Cubic Ba2LuVO6 from first principles

This crystal was derived from Ba2ScVO6 (Fm-3m) by replacing Sc by Lu.

Method
We optimised the atoms and lattice with plane-wave r2SCAN in VASP, keeping the symmetry. For comparison we relaxed it with the hybrid HSE06 (VASP).

Computing times, on virtual CPUs of a shared Intel Xeon server
Method | k-points | One run
r2SCAN (VASP) | 6×6×6 | 3.7 min on 1 CPU
MGGAC (VASP) | 6×6×6 | 4.3 min on 1 CPU
mBJ (VASP) | 6×6×6 | 18 min on 1 CPU
DSH (VASP) | 3×3×3 | 8.6 min on 4 CPUs
HSE06 (VASP) | 3×3×3 | 5.5 min on 16 CPUs
One run is the wall time to compute the 10-atom cell from scratch, at fixed geometry with those k-points, plus any analysis of its bands, orbitals and charges, which differs between methods. One run of DSH (VASP) leaves out the run for its permittivity. Semilocal runs correct the energies, forces and stresses of HSE06 (VASP) for a coarse k-mesh, and a single run's time leaves them out.

For the thermal conductivity, force constants were fitted to randomly displaced supercells, with k-meshes of their own, for the phonons' Boltzmann equation with three-phonon, four-phonon and isotope scattering. The crystal is perfect, ordered and at its 0 K volume, and conduction and scattering by electrons are left out. With r2SCAN or PBEsol, half of about 90 measured crystals came within a fifth and nine in ten within a factor of 2, not counting the softest and most anharmonic, for which no value is given. Heat that tunnels between modes is added, by Wigner's formula. Where no program gave Born charges under r2SCAN, PBEsol's were used, which in eleven tests changed a value by up to 4%. The HSE06 k-mesh is coarse, which can put its gap about 0.05 eV off.

Structure
data_Ba2LuVO6
_symmetry_space_group_name_H-M 'Fm-3m'
_symmetry_Int_Tables_number 225
_cell_length_a 8.195
_cell_length_b 8.195
_cell_length_c 8.195
_cell_angle_alpha 90
_cell_angle_beta 90
_cell_angle_gamma 90
loop_
_atom_site_label
_atom_site_fract_x
_atom_site_fract_y
_atom_site_fract_z
O1 0 0 0.2685
Lu1 0 0 0
V1 0 0 0.5
Ba1 0.25 0.25 0.25

Properties
Method | Band gap (eV) | Formation energy (eV/atom) | Volume per atom (Å³) | Mean lattice thermal conductivity at 300 K (W/(m K))
r2SCAN | 1.80 | −3.259 | 13.76 | 5.64
HSE06 | 2.89 | −3.048 | 13.69 | n/a

In r2SCAN the gap is indirect; the valence edge is mainly O p; the conduction edge is mainly V d. The hybrid DSH in the program VASP disagrees on the band gap, giving 3.65 eV.

Stability
At 0 K, r2SCAN finds no imaginary vibration at the zone centre.